Relaxed structures: Sn2GeSiO8

In Sn2GeSiO8, every Sn atom was replaced by Ti, Zr, Hf or W. Each began in the structure of Sn2GeSiO8, and the atoms and the lattice relaxed within its symmetry.

Sn2GeSiO8 (C2/m), relaxed in LAK (VASP):
{"group": "C2/m", "cell": {"a": 9.089, "b": 6.028, "c": 4.563, "beta": 91.27}, "sites": [["Ge", "2d", 0, 0.5, 0.5], ["O", "4i", 0.1414, 0.5, 0.8009], ["O", "4i", 0.1442, 0, 0.778], ["O", "8j", 0.0904, 0.2366, 0.321], ["Si", "2c", 0, 0, 0.5], ["Sn", "4e", 0.25, 0.25, 0]]}

Ti2GeSiO8 (C2/m), relaxed in PBEsol (VASP):
{"group": "C2/m", "cell": {"a": 8.945, "b": 5.686, "c": 4.489, "beta": 90.26}, "sites": [["Ge", "2d", 0, 0.5, 0.5], ["O", "4i", 0.1461, 0.5, 0.8056], ["O", "4i", 0.1478, 0, 0.7888], ["O", "8j", 0.094, 0.2369, 0.3141], ["Si", "2c", 0, 0, 0.5], ["Ti", "4e", 0.25, 0.25, 0]]}

Ti2GeSiO8 (C2/m), relaxed in LAK (VASP):
{"group": "C2/m", "cell": {"a": 8.987, "b": 5.749, "c": 4.509, "beta": 90.35}, "sites": [["Ge", "2d", 0, 0.5, 0.5], ["O", "4i", 0.1454, 0.5, 0.8061], ["O", "4i", 0.1476, 0, 0.7872], ["O", "8j", 0.0932, 0.2356, 0.3156], ["Si", "2c", 0, 0, 0.5], ["Ti", "4e", 0.25, 0.25, 0]]}

Zr2GeSiO8 (C2/m), unstable to distortion according to a learned potential, relaxed in r2SCAN (VASP):
{"group": "C2/m", "cell": {"a": 9.219, "b": 6.037, "c": 4.623, "beta": 91.42}, "sites": [["Ge", "2d", 0, 0.5, 0.5], ["O", "4i", 0.1395, 0.5, 0.7924], ["O", "4i", 0.1415, 0, 0.7756], ["O", "8j", 0.0903, 0.2361, 0.3211], ["Si", "2c", 0, 0, 0.5], ["Zr", "4e", 0.25, 0.25, 0]]}

Zr2GeSiO8 (C2/m), unstable to distortion according to a learned potential, relaxed in PBEsol (VASP):
{"group": "C2/m", "cell": {"a": 9.22, "b": 6.024, "c": 4.626, "beta": 91.29}, "sites": [["Ge", "2d", 0, 0.5, 0.5], ["O", "4i", 0.1397, 0.5, 0.7936], ["O", "4i", 0.1422, 0, 0.777], ["O", "8j", 0.0907, 0.2357, 0.3206], ["Si", "2c", 0, 0, 0.5], ["Zr", "4e", 0.25, 0.25, 0]]}

Zr2GeSiO8 (C2/m), unstable to distortion according to a learned potential, relaxed in LAK (VASP):
{"group": "C2/m", "cell": {"a": 9.266, "b": 6.08, "c": 4.651, "beta": 91.48}, "sites": [["Ge", "2d", 0, 0.5, 0.5], ["O", "4i", 0.1395, 0.5, 0.7942], ["O", "4i", 0.1413, 0, 0.7751], ["O", "8j", 0.0901, 0.2354, 0.3219], ["Si", "2c", 0, 0, 0.5], ["Zr", "4e", 0.25, 0.25, 0]]}

Hf2GeSiO8 (C2/m), relaxed in r2SCAN (VASP):
{"group": "C2/m", "cell": {"a": 9.146, "b": 5.995, "c": 4.588, "beta": 91.31}, "sites": [["Ge", "2d", 0, 0.5, 0.5], ["Hf", "4e", 0.25, 0.25, 0], ["O", "4i", 0.1406, 0.5, 0.7948], ["O", "4i", 0.1427, 0, 0.7777], ["O", "8j", 0.091, 0.2364, 0.3196], ["Si", "2c", 0, 0, 0.5]]}

Hf2GeSiO8 (C2/m), relaxed in PBEsol (VASP):
{"group": "C2/m", "cell": {"a": 9.156, "b": 5.992, "c": 4.594, "beta": 91.2}, "sites": [["Ge", "2d", 0, 0.5, 0.5], ["Hf", "4e", 0.25, 0.25, 0], ["O", "4i", 0.1406, 0.5, 0.7955], ["O", "4i", 0.1432, 0, 0.7786], ["O", "8j", 0.0913, 0.236, 0.3192], ["Si", "2c", 0, 0, 0.5]]}

Hf2GeSiO8 (C2/m), relaxed in LAK (VASP):
{"group": "C2/m", "cell": {"a": 9.189, "b": 6.036, "c": 4.611, "beta": 91.37}, "sites": [["Ge", "2d", 0, 0.5, 0.5], ["Hf", "4e", 0.25, 0.25, 0], ["O", "4i", 0.1408, 0.5, 0.7966], ["O", "4i", 0.1428, 0, 0.7773], ["O", "8j", 0.0908, 0.2356, 0.3201], ["Si", "2c", 0, 0, 0.5]]}

W2GeSiO8 (C2/m), relaxed in r2SCAN (VASP):
{"group": "C2/m", "cell": {"a": 9.263, "b": 5.478, "c": 4.646, "beta": 92.4}, "sites": [["Ge", "2d", 0, 0.5, 0.5], ["O", "4i", 0.1348, 0, 0.2338], ["O", "4i", 0.1353, 0.5, 0.2175], ["O", "8j", 0.0956, 0.2372, 0.6888], ["Si", "2c", 0, 0, 0.5], ["W", "4e", 0.25, 0.25, 0]]}

W2GeSiO8 (C2/m), relaxed in PBEsol (VASP):
{"group": "C2/m", "cell": {"a": 9.248, "b": 5.491, "c": 4.644, "beta": 92.28}, "sites": [["Ge", "2d", 0, 0.5, 0.5], ["O", "4i", 0.1354, 0.5, 0.2146], ["O", "4i", 0.1356, 0, 0.2318], ["O", "8j", 0.0963, 0.2367, 0.6891], ["Si", "2c", 0, 0, 0.5], ["W", "4e", 0.25, 0.25, 0]]}

W2GeSiO8 (C2/m), relaxed in LAK (VASP):
{"group": "C2/m", "cell": {"a": 9.303, "b": 5.511, "c": 4.668, "beta": 92.46}, "sites": [["Ge", "2d", 0, 0.5, 0.5], ["O", "4i", 0.1351, 0, 0.2341], ["O", "4i", 0.1354, 0.5, 0.2159], ["O", "8j", 0.0955, 0.2359, 0.6883], ["Si", "2c", 0, 0, 0.5], ["W", "4e", 0.25, 0.25, 0]]}

Ti2GeSiO8 (C2/m), held on the lattice of Sn2GeSiO8, relaxed in r2SCAN (VASP):
{"group": "C2/m", "cell": {"a": 9.054, "b": 6.003, "c": 4.545, "beta": 91.17}, "sites": [["Ge", "2d", 0, 0.5, 0.5], ["O", "4i", 0.1476, 0.5, 0.8067], ["O", "4i", 0.1487, 0, 0.7895], ["O", "8j", 0.0928, 0.2367, 0.3153], ["Si", "2c", 0, 0, 0.5], ["Ti", "4e", 0.25, 0.25, 0]]}

Ti2GeSiO8 (C2/m), held on the lattice of Sn2GeSiO8, relaxed in PBEsol (VASP):
{"group": "C2/m", "cell": {"a": 9.07, "b": 6.019, "c": 4.556, "beta": 91.12}, "sites": [["Ge", "2d", 0, 0.5, 0.5], ["O", "4i", 0.1482, 0.5, 0.8081], ["O", "4i", 0.1494, 0, 0.7911], ["O", "8j", 0.0931, 0.2362, 0.3147], ["Si", "2c", 0, 0, 0.5], ["Ti", "4e", 0.25, 0.25, 0]]}

Ti2GeSiO8 (C2/m), held on the lattice of Sn2GeSiO8, relaxed in LAK (VASP):
{"group": "C2/m", "cell": {"a": 9.088, "b": 6.027, "c": 4.563, "beta": 91.26}, "sites": [["Ge", "2d", 0, 0.5, 0.5], ["O", "4i", 0.1474, 0.5, 0.8076], ["O", "4i", 0.1486, 0, 0.7886], ["O", "8j", 0.0925, 0.2358, 0.3159], ["Si", "2c", 0, 0, 0.5], ["Ti", "4e", 0.25, 0.25, 0]]}
